Orthorhombic MnFe3Co2Pt4 from first principles

This crystal was built from MnFe5Ni4 (Pmmm; itself made from NiFe by substitution) by replacing 40% of the Fe by Co in an ordered pattern, then replacing Ni by Pt.

Our DFT code relaxed the cell in r2SCAN, with our DFT code's soft PAW datasets, plane waves to 500 eV, Gaussian smearing of 0.1 eV. That geometry also served for the hybrid HSE06 (our DFT code).

Computing times, on virtual CPUs of a shared AMD EPYC server
Method | k-points | One run
r2SCAN (our DFT code) | 13×9×3 | 3.4 min on 2 CPUs
r2SCAN (VASP) | 13×9×3 | not given
r2SCAN (our DFT code, second run) | 13×9×3 | 4.4 min on 4 CPUs
SCAN+rVV10 (VASP) | 13×9×3 | not given
HSE06 (our DFT code) | 12×9×3 | 2.6 min on 16 CPUs
HSE03 (our DFT code) | 12×9×3 | 3.6 min on 16 CPUs
PBEsol+DMFT (w2dynamics) | 14×10×4 | not given
One run is the wall time to compute the 10-atom cell from scratch, at fixed geometry with those k-points, plus any analysis of its bands, orbitals and charges, which differs between methods. DMFT's k-points and times are for primitive cells, which can have fewer atoms, and one run covers its bands and all the iterations of its loop.

r2SCAN tends to overstate a metal's moments. The formation energy's elemental references include antiferromagnetic fcc Mn. HSE06 tends to make a metal's bands too wide and its moments too large, so a GGA is often nearer to measurement. Bulk MnFe3Co2Pt4 was computed with parallel spins. At its relaxed geometry under PBEsol, the lower of two antiparallel starts ends within 15 meV per magnetic atom, so the true order is left open. That test may not hold for r2SCAN, which finds much larger moments.

Property | r2SCAN | HSE06
Formation energy (eV/atom) | −0.222 | n/a
Spin moment per atom (μB) | 1.88 | 1.99
Volume per atom (Å³) | 13.62 | n/a

It has no band gap in r2SCAN, and the states at the Fermi level are mainly Fe d and Co d. It has none in HSE06 or HSE03 either. Dynamical mean-field theory (PBEsol+DMFT in w2dynamics; U = 7.3 eV and J = 0.88 eV on Co d; U = 6.6 eV and J = 0.82 eV on Fe d; U = 6 eV and J = 0.76 eV on Mn d) describes the paramagnet at 600 K. Such results depend on U and J. The paramagnet is a bad metal, in which d electrons of Mn and Fe scatter too strongly to form quasiparticles, so it has no mass enhancement. It has unscreened d moments of up to 3.4 μB.

At 0 K, the machine-learned potential PET-OMat-S finds no imaginary vibration in a supercell of 80 atoms.

The crystal is orthorhombic (Pmm2). Its primitive cell in JSON:
{"lattice_angstrom": [[2.7128, 0.0, 0.0], [0.0, 3.7411, 0.0], [0.0, 0.0, 13.4228]], "species": ["Mn", "Fe", "Fe", "Fe", "Co", "Co", "Pt", "Pt", "Pt", "Pt"], "fractional": [[0.5, 0.5, 0.0062], [0.0, 0.0, 0.6988], [0.0, 0.0, 0.2962], [0.0, 0.0, 0.905], [0.0, 0.0, 0.5008], [0.0, 0.0, 0.0869], [0.5, 0.5, 0.6005], [0.5, 0.5, 0.4013], [0.5, 0.5, 0.1965], [0.5, 0.5, 0.8077]]}